Tetragonal Pd7In from first principles

The starting structure is a calculated one from the Alexandria database (agm005547873).

Structure relaxed by r2SCAN in our DFT code. Also run on that structure: the hybrid HSE06 (our DFT code). Relaxed separately: PBEsol (our DFT code) and the machine-learned potential MACE-MPA-0.

Computing times, on virtual CPUs of a shared AMD EPYC server
Method | k-points | One run
r2SCAN (our DFT code) | 10×10×10 | 1.9 min on 1 CPU
r2SCAN (VASP) | 10×10×10 | not given
PBEsol (our DFT code) | 10×10×10 | 61 s on 1 CPU
r2SCAN (our DFT code, second run) | 10×10×10 | 78 s on 1 CPU
r2SCAN-L (VASP) | 10×10×10 | not given
HSE06 (our DFT code) | 10×10×10 | 2 min on 16 CPUs
MACE-MPA-0 | n/a | under 1 s on 1 CPU
One run is the wall time to compute the 8-atom cell from scratch, at fixed geometry with those k-points, plus any analysis of its bands, orbitals and charges, which differs between methods.

HSE06 tends to make a metal's bands too wide and its moments too large, so a GGA is often nearer to measurement. The density of states is a broadened average over interpolated bands, and can be 20% or more from the value at the Fermi level itself.

Property | r2SCAN | HSE06 | PBEsol | MACE-MPA-0
Formation energy (eV/atom) | −0.258 | n/a | −0.235 | −0.231
Volume per atom (Å³) | 15.42 | n/a | 15.06 | 16.01
Bulk modulus (GPa) | n/a | n/a | 189 | 140
Density of states at E_F (states/eV per atom) | 1.17 | 0.80 | 1.28 | n/a
Shear modulus (GPa) | n/a | n/a | 53 | 46
Debye temperature from elasticity (K) | n/a | n/a | 287 | 269
Highest phonon at Γ (cm⁻¹) | n/a | n/a | 219 | 192

It has no band gap in r2SCAN, and the states at the Fermi level are mainly Pd d. It has none in HSE06 either.

At 0 K, PBEsol finds no imaginary vibration at the zone centre.

The crystal is tetragonal (I4/mmm). Its primitive cell in extended XYZ format, in Å:
8
Lattice="0 -3.9452 0 -3.9452 0 0 1.9726 -1.9726 -7.9249" pbc="T T T"
Pd 0 0 0
Pd -1.973 -1.973 -3.97
Pd 0 -3.945 -3.955
Pd -1.973 -3.945 -5.924
Pd 0 -1.973 -2.001
Pd 0 -1.973 -5.924
Pd -1.973 -3.945 -2.001
In -1.973 -1.973 0